Relaxed structures: LiBiHf2O6

In LiBiHf2O6, every Hf atom was replaced by Ti, Zr or Sn. Each began in the structure of LiBiHf2O6, and the atoms and the lattice relaxed within its symmetry.

LiBiTi2O6 (P4/mmm), held on the lattice of LiBiHf2O6, relaxed in PBE (Quantum ESPRESSO):
{"group": "P4/mmm", "cell": {"a": 4.094, "c": 8.27}, "sites": [["Bi", "1a", 0, 0, 0], ["Li", "1b", 0, 0, 0.5], ["O", "1c", 0.5, 0.5, 0], ["O", "1d", 0.5, 0.5, 0.5], ["O", "4i", 0, 0.5, 0.2314], ["Ti", "2h", 0.5, 0.5, 0.2563]]}
